Relaxed structures: Co

Films of Co with (110) faces were cut to different thicknesses. Each has the bulk's composition, and bare surfaces. The in-plane lattice was held at the bulk's, and all atoms relaxed.

The (110) surface of Co (Fm-3m), 8.7 Å film, spin-polarized, relaxed in PBE (VASP):
7
Lattice="2.4877 0 0 0 3.5181 0 0 0 20.4641" pbc="T T F"
Co 1.244 1.759 6.623
Co 0 0 7.694
Co 1.244 1.759 8.982
Co 0 0 10.232
Co 1.244 1.759 11.482
Co 0 0 12.77
Co 1.244 1.759 13.841

The (110) surface of Co (Fm-3m), 11.2 Å film, spin-polarized, relaxed in PBE (VASP):
9
Lattice="2.4877 0 0 0 3.5181 0 0 0 22.9521" pbc="T T F"
Co 1.244 1.759 6.625
Co 0 0 7.698
Co 1.244 1.759 8.989
Co 0 0 10.225
Co 1.244 1.759 11.476
Co 0 0 12.727
Co 1.244 1.759 13.963
Co 0 0 15.254
Co 1.244 1.759 16.327
